W4MoC5 (Amm2)

The starting structure is that of WC (P-6m2), with 1/5 of the W replaced by Mo in one ordered arrangement.

Structure relaxed by r2SCAN in our DFT code. Relaxed separately: PBEsol (our DFT code).

Computing times, on virtual CPUs of a shared Intel Xeon server
Method | k-points | One run
r2SCAN (our DFT code) | 10×6×6 | 2.4 min on 1 CPU
PBEsol (our DFT code) | 10×6×6 | 90 s on 1 CPU
r2SCAN+SOC (our DFT code) | 10×6×6 | 2.8 min on 2 CPUs
HSE06 (our DFT code) | 10×6×6 | 1.9 min on 6 CPUs
HSEsol (our DFT code) | 10×6×6 | 97 s on 6 CPUs
PBEsol+DMFT (w2dynamics) | 12×8×8 | not given
One run is the wall time to compute the 10-atom cell from scratch, at fixed geometry with those k-points, plus any analysis of its bands, orbitals and charges, which differs between methods. DMFT's k-points and times are for primitive cells, which can have fewer atoms, and one run covers its bands and all the iterations of its loop.

The formation energy's elemental references include diamond-cubic C. The resistivity is only the part that phonons cause in a perfect, ordered crystal, by the Boltzmann equation with harmonic phonons and no thermal expansion. In tests, half of 74 compounds measured 1.1 to 2 times r2SCAN's value, or 1.2 to 2.1 times PBEsol's, in part from their defects. A quarter measured more, carbides often several times as much, and a few about a third less than was computed. Spin-orbit coupling is left out, and can matter with W: in tests with Ta, W, Re, Ir and Pt, leaving it out put the resistivity 4 to 36% low. The mean over directions is the inverse of the mean conductivity, and is near a polycrystal's value.

{"space_group": "Amm2 (No. 38)", "abc_angstrom": [2.833, 14.561, 5.043], "angles": [90, 90, 90], "sites": [["C", "4e", 0.5, 0.3001, 0.4333], ["C", "4e", 0.5, 0.1006, 0.4324], ["C", "2b", 0.5, 0, 0.9354], ["Mo", "2a", 0, 0, 0.6], ["W", "4d", 0, 0.0998, 0.1003], ["W", "4d", 0, 0.3001, 0.0995]]}

Formation energy (eV/atom): r2SCAN gives −0.231, PBEsol gives −0.245
Volume per atom (Å³): r2SCAN gives 10.40, PBEsol gives 10.26
Resistivity from phonons at 300 K (mean over directions), in μΩ cm: r2SCAN gives 12.1, PBEsol gives 10.4
Bulk modulus (GPa): PBEsol gives 401

It has no band gap in r2SCAN. It has none in HSE06 or HSEsol either. VdW-DF2 in the program VASP disagrees on the volume per atom, giving 11.13 Å³. Dynamical mean-field theory (PBEsol+DMFT in w2dynamics; U = 3.2 eV and J = 0.53 eV on Mo d) describes the paramagnet at 600 K. Such results depend on U and J. The paramagnet is a Fermi liquid. It has a mass enhancement of 1.0 and no large unscreened d moment.

At 0 K, r2SCAN finds no imaginary vibration in a supercell of 200 atoms.